Relaxed structures: Sc2TaNbO8

The amount of N in Sc2TaNbO8 was varied, by putting it in place of one O atom (next to 2 Sc and 1 Ta) in cells of 36 and 12 atoms. In each cell the atoms and the lattice relaxed.

Sc2TaNbO8 (Immm), relaxed in r2SCAN (VASP):
{"group": "Immm", "cell": {"a": 6.258, "b": 6.67, "c": 6.862}, "sites": [["Nb", "2b", 0, 0.5, 0.5], ["O", "4g", 0, 0.2939, 0], ["O", "4h", 0, 0.2076, 0.5], ["O", "8m", 0.2491, 0, 0.1865], ["Sc", "4f", 0.2495, 0.5, 0], ["Ta", "2a", 0, 0, 0]]}

N substituting for O (next to 2 Sc and 1 Ta) in Sc2TaNbO8 (Immm), 4.17% N, spin-polarized, relaxed in r2SCAN (VASP) (doubtful: a reported test of magnetic order or of stability may not show what is said of it):
{"group": "Imm2", "cell": {"a": 6.86, "b": 18.788, "c": 6.706}, "sites": [["N", "2b", 0, 0.5, 0.2929], ["Nb", "2a", 0, 0, 0], ["Nb", "4d", 0, 0.3333, 0.0024], ["O", "2a", 0, 0, 0.2914], ["O", "2a", 0, 0, 0.7079], ["O", "2b", 0, 0.5, 0.7016], ["O", "4d", 0, 0.1661, 0.7068], ["O", "4d", 0, 0.1662, 0.2932], ["O", "4d", 0, 0.3312, 0.7109], ["O", "4d", 0, 0.3324, 0.292], ["O", "8e", 0.1866, 0.2493, 0.0009], ["O", "8e", 0.1868, 0.0834, 0.9997], ["O", "8e", 0.1868, 0.4169, 0.9973], ["Sc", "4d", 0, 0.0833, 0.4997], ["Sc", "4d", 0, 0.249, 0.5006], ["Sc", "4d", 0, 0.4153, 0.5055], ["Ta", "2b", 0, 0.5, 0.9925], ["Ta", "4d", 0, 0.1668, 0]]}

N substituting for O (next to 2 Sc and 1 Ta) in Sc2TaNbO8 (Immm), 4.17% N, spin-polarized, relaxed in PBEsol (VASP) (doubtful: a reported test of magnetic order or of stability may not show what is said of it):
{"group": "Imm2", "cell": {"a": 6.841, "b": 18.688, "c": 6.686}, "sites": [["N", "2b", 0, 0.5, 0.7068], ["Nb", "2a", 0, 0, 0.0006], ["Nb", "4d", 0, 0.3332, 0.9975], ["O", "2a", 0, 0, 0.2929], ["O", "2a", 0, 0, 0.7083], ["O", "2b", 0, 0.5, 0.2987], ["O", "4d", 0, 0.1661, 0.7063], ["O", "4d", 0, 0.1661, 0.2942], ["O", "4d", 0, 0.3312, 0.2895], ["O", "4d", 0, 0.3324, 0.7075], ["O", "8e", 0.1872, 0.2493, 0.9992], ["O", "8e", 0.1873, 0.0833, 0.0006], ["O", "8e", 0.1874, 0.4167, 0.0022], ["Sc", "4d", 0, 0.0833, 0.5007], ["Sc", "4d", 0, 0.2492, 0.4997], ["Sc", "4d", 0, 0.4156, 0.4939], ["Ta", "2b", 0, 0.5, 0.0049], ["Ta", "4d", 0, 0.1668, 0.0004]]}

N substituting for O (next to 2 Sc and 1 Ta) in Sc2TaNbO8 (Immm), 12.5% N, spin-polarized, relaxed in r2SCAN (VASP) (doubtful: a reported test of magnetic order or of stability may not show what is said of it):
12
Lattice="3.4272 3.3915 -3.1364 3.4272 -3.3915 -3.1364 -3.4272 3.3915 -3.1364" pbc="T T T"
Ta 3.427 3.34 -7.841
Sc 3.427 0.041 -6.258
O 2.144 3.377 -6.281
O 3.427 -1.42 -4.705
O 3.427 1.453 -4.705
N 0 1.976 -4.705
O 0 4.768 -4.705
Sc 3.427 0.041 -3.151
O 1.283 -0.015 -3.145
O -2.144 3.377 -3.128
O 2.144 3.377 -3.128
Nb 0 0.034 -1.568

N substituting for O (next to 2 Sc and 1 Ta) in Sc2TaNbO8 (Immm), 12.5% N, spin-polarized, relaxed in PBEsol (VASP) (doubtful: a reported test of magnetic order or of stability may not show what is said of it):
12
Lattice="3.4183 3.3763 -3.1192 3.4183 -3.3763 -3.1192 -3.4183 3.3763 -3.1192" pbc="T T T"
Ta 3.418 3.337 -7.798
Sc 3.418 0.04 -6.23
O 2.134 3.364 -6.243
O 3.418 -1.412 -4.679
O 3.418 1.439 -4.679
N 0 1.963 -4.679
O 0 4.738 -4.679
O 1.284 -0.012 -3.124
Sc 3.418 0.04 -3.128
O -2.134 3.364 -3.114
O 2.134 3.364 -3.114
Nb 0 0.033 -1.56
